Relaxed structures: TaMoN2

In TaMoN2, every Mo atom was replaced by Nb, Ru or W. Each began in the structure of TaMoN2, and the atoms and the lattice relaxed within its symmetry.

TaNbN2 (P-3m1), relaxed in PBE:
{"group": "P-3m1", "cell": {"a": 5.851, "c": 5.889}, "sites": [["N", "2d", "1/3", "2/3", 0.2545], ["N", "6i", 0.1667, 0.3334, 0.7486], ["Nb", "1b", 0, 0, 0.5], ["Nb", "3e", 0, 0.5, 0], ["Ta", "1a", 0, 0, 0], ["Ta", "3f", 0, 0.5, 0.5]]}

TaWN2 (P-3m1), relaxed in PBE:
{"group": "P-3m1", "cell": {"a": 5.772, "c": 5.841}, "sites": [["N", "2d", "1/3", "2/3", 0.2468], ["N", "6i", 0.1671, 0.3343, 0.7514], ["Ta", "1a", 0, 0, 0], ["Ta", "3f", 0, 0.5, 0.5], ["W", "1b", 0, 0, 0.5], ["W", "3e", 0, 0.5, 0]]}

TaNbN2 (P-3m1), held on the lattice of TaMoN2, relaxed in PBE:
{"group": "P-3m1", "cell": {"a": 5.793, "c": 5.775}, "sites": [["N", "2d", "1/3", "2/3", 0.2538], ["N", "6i", 0.1667, 0.3334, 0.7488], ["Nb", "1b", 0, 0, 0.5], ["Nb", "3e", 0, 0.5, 0], ["Ta", "1a", 0, 0, 0], ["Ta", "3f", 0, 0.5, 0.5]]}
